Relaxed structures: Pd12Ag3Cu

One point defect at a time was put into Pd12Ag3Cu: Pd vacancy (site 3 of 5); Ag-on-Pd antisite (site 5 of 5); Pd-on-Ag antisite (site 1 of 2). The perfect cell has 32 atoms. Its lattice was held, and the atoms relaxed.

Pd12Ag3Cu (P4/mmm), relaxed in r2SCAN:
{"group": "P4/mmm", "cell": {"a": 3.926, "c": 15.677}, "sites": [["Ag", "1d", 0.5, 0.5, 0.5], ["Ag", "2h", 0.5, 0.5, 0.2455], ["Cu", "1c", 0.5, 0.5, 0], ["Pd", "1a", 0, 0, 0], ["Pd", "1b", 0, 0, 0.5], ["Pd", "2g", 0, 0, 0.2451], ["Pd", "4i", 0, 0.5, 0.1178], ["Pd", "4i", 0, 0.5, 0.3727]]}

Pd12Ag3Cu (P4/mmm), relaxed in PBEsol:
{"group": "P4/mmm", "cell": {"a": 3.89, "c": 15.545}, "sites": [["Ag", "1d", 0.5, 0.5, 0.5], ["Ag", "2h", 0.5, 0.5, 0.2458], ["Cu", "1c", 0.5, 0.5, 0], ["Pd", "1a", 0, 0, 0], ["Pd", "1b", 0, 0, 0.5], ["Pd", "2g", 0, 0, 0.2456], ["Pd", "4i", 0, 0.5, 0.1184], ["Pd", "4i", 0, 0.5, 0.3729]]}

A neutral Pd vacancy (site 3 of 5) in Pd12Ag3Cu (P4/mmm), 32-atom cell, relaxed in r2SCAN:
{"group": "I4mm", "cell": {"a": 5.552, "c": 31.355}, "sites": [["Ag", "4b", 0, 0.5, 0.1227], ["Ag", "4b", 0, 0.5, 0.2494], ["Ag", "4b", 0, 0.5, 0.3773], ["Cu", "4b", 0, 0.5, 0.0005], ["Pd", "2a", 0, 0, 0.0006], ["Pd", "2a", 0, 0, 0.2492], ["Pd", "2a", 0, 0, 0.3773], ["Pd", "2a", 0, 0, 0.5006], ["Pd", "2a", 0, 0, 0.6226], ["Pd", "2a", 0, 0, 0.7495], ["Pd", "2a", 0, 0, 0.8776], ["Pd", "8c", 0.248, 0.248, 0.1855], ["Pd", "8c", 0.2482, 0.2482, 0.0597], ["Pd", "8c", 0.2499, 0.2499, 0.4414], ["Pd", "8c", 0.25, 0.25, 0.8134]]}

A neutral Pd vacancy (site 3 of 5) in Pd12Ag3Cu (P4/mmm), 32-atom cell, relaxed in PBEsol:
{"group": "I4mm", "cell": {"a": 5.501, "c": 31.091}, "sites": [["Ag", "4b", 0, 0.5, 0.1229], ["Ag", "4b", 0, 0.5, 0.2494], ["Ag", "4b", 0, 0.5, 0.3771], ["Cu", "4b", 0, 0.5, 0.0006], ["Pd", "2a", 0, 0, 0.0006], ["Pd", "2a", 0, 0, 0.2492], ["Pd", "2a", 0, 0, 0.3771], ["Pd", "2a", 0, 0, 0.5006], ["Pd", "2a", 0, 0, 0.6229], ["Pd", "2a", 0, 0, 0.7495], ["Pd", "2a", 0, 0, 0.8774], ["Pd", "8c", 0.248, 0.248, 0.1856], ["Pd", "8c", 0.2482, 0.2482, 0.06], ["Pd", "8c", 0.2499, 0.2499, 0.4411], ["Pd", "8c", 0.25, 0.25, 0.8133]]}

A neutral Ag-on-Pd antisite (site 5 of 5) in Pd12Ag3Cu (P4/mmm), 32-atom cell, relaxed in r2SCAN:
32
Lattice="-3.9256 3.9256 0 -3.9256 -3.9256 0 3.9256 0 15.6775" pbc="T T T"
Pd -3.926 -1.963 1.846
Pd -5.888 0 1.837
Pd -1.963 0 1.837
Pd -3.926 1.963 1.821
Ag -1.962 -1.963 3.836
Pd -3.926 0.018 3.828
Pd 0 -0.018 3.828
Ag -1.963 1.963 3.836
Ag -3.926 -1.963 5.843
Pd -5.888 0 5.842
Pd -1.963 0 5.842
Pd -3.926 1.963 5.842
Ag -1.963 -1.963 7.851
Pd -3.926 0.017 7.854
Pd 0 -0.017 7.854
Ag -1.963 1.963 7.851
Pd -1.963 0 9.846
Pd 1.963 0 9.846
Pd 0 1.963 9.838
Pd 0 -1.963 9.86
Ag -1.965 -1.963 11.834
Pd -3.926 -0.001 11.844
Pd 0 0.001 11.844
Ag -1.96 1.963 11.834
Pd 0 -1.963 13.829
Pd -1.963 0 13.829
Pd 1.963 0 13.829
Pd 0 1.963 13.831
Pd 0 -3.92 15.669
Cu -1.961 -1.963 15.672
Cu 1.961 -1.963 15.672
Pd 0 -0.005 15.669

A neutral Ag-on-Pd antisite (site 5 of 5) in Pd12Ag3Cu (P4/mmm), 32-atom cell, relaxed in PBEsol:
32
Lattice="-3.8901 3.8901 0 -3.8901 -3.8901 0 3.8901 0 15.5455" pbc="T T T"
Pd -3.89 -1.945 1.839
Pd -5.835 0 1.831
Pd -1.945 0 1.831
Pd -3.89 1.945 1.818
Ag -1.947 -1.945 3.811
Pd -3.89 0.019 3.802
Pd 0 -0.019 3.802
Ag -1.943 1.945 3.811
Ag -3.89 -1.945 5.797
Pd -5.835 0 5.797
Pd -1.945 0 5.797
Pd -3.89 1.945 5.796
Ag -1.947 -1.945 7.783
Pd -3.89 0.019 7.789
Pd 0 -0.019 7.789
Ag -1.943 1.945 7.783
Pd 0 -1.945 9.771
Pd -1.945 0 9.759
Pd 1.945 0 9.759
Pd 0 1.945 9.752
Ag -1.947 -1.945 11.729
Pd -3.89 -0.001 11.736
Pd 0 0.001 11.736
Ag -1.943 1.945 11.729
Pd 0 -1.945 13.704
Pd -1.945 0 13.704
Pd 1.945 0 13.704
Pd 0 1.945 13.705
Pd 0 -3.886 15.538
Cu -1.943 -1.945 15.541
Cu 1.943 -1.945 15.541
Pd 0 -0.004 15.538

A neutral Pd-on-Ag antisite (site 1 of 2) in Pd12Ag3Cu (P4/mmm), 32-atom cell, relaxed in r2SCAN:
{"group": "I4/mmm", "cell": {"a": 5.552, "c": 31.355}, "sites": [["Ag", "2a", 0, 0, 0], ["Ag", "4e", 0, 0, 0.1266], ["Ag", "4e", 0, 0, 0.3727], ["Cu", "4e", 0, 0, 0.2501], ["Pd", "2b", 0, 0, 0.5], ["Pd", "4c", 0, 0.5, 0], ["Pd", "4d", 0, 0.5, 0.25], ["Pd", "8g", 0, 0.5, 0.1269], ["Pd", "16m", 0.2485, 0.2485, 0.437], ["Pd", "16m", 0.2497, 0.2497, 0.1909]]}

A neutral Pd-on-Ag antisite (site 1 of 2) in Pd12Ag3Cu (P4/mmm), 32-atom cell, relaxed in PBEsol:
{"group": "I4/mmm", "cell": {"a": 5.501, "c": 31.091}, "sites": [["Ag", "2a", 0, 0, 0], ["Ag", "4e", 0, 0, 0.1265], ["Ag", "4e", 0, 0, 0.3729], ["Cu", "4e", 0, 0, 0.2501], ["Pd", "2b", 0, 0, 0.5], ["Pd", "4c", 0, 0.5, 0], ["Pd", "4d", 0, 0.5, 0.25], ["Pd", "8g", 0, 0.5, 0.1268], ["Pd", "16m", 0.2485, 0.2485, 0.437], ["Pd", "16m", 0.2497, 0.2497, 0.1906]]}
